Relaxed structures: PdNiGeSi

In PdNiGeSi, every Ni atom was replaced by Co, Ir or Pt. Each began in the structure of PdNiGeSi, and the atoms and the lattice relaxed within its symmetry.

PdPtGeSi (Pm), held on the lattice of PdNiGeSi, relaxed in PBEsol (GPAW):
{"group": "Pm", "cell": {"a": 5.466, "b": 3.421, "c": 5.928, "beta": 90.4}, "sites": [["Ge", "1a", 0.6752, 0, 0.0759], ["Ge", "1b", 0.8247, 0.5, 0.5806], ["Pd", "1a", 0.0187, 0, 0.8117], ["Pd", "1a", 0.5008, 0, 0.6894], ["Pt", "1b", 0.4823, 0.5, 0.3168], ["Pt", "1b", 0.9991, 0.5, 0.1844], ["Si", "1a", 0.175, 0, 0.4212], ["Si", "1b", 0.3242, 0.5, 0.9201]]}
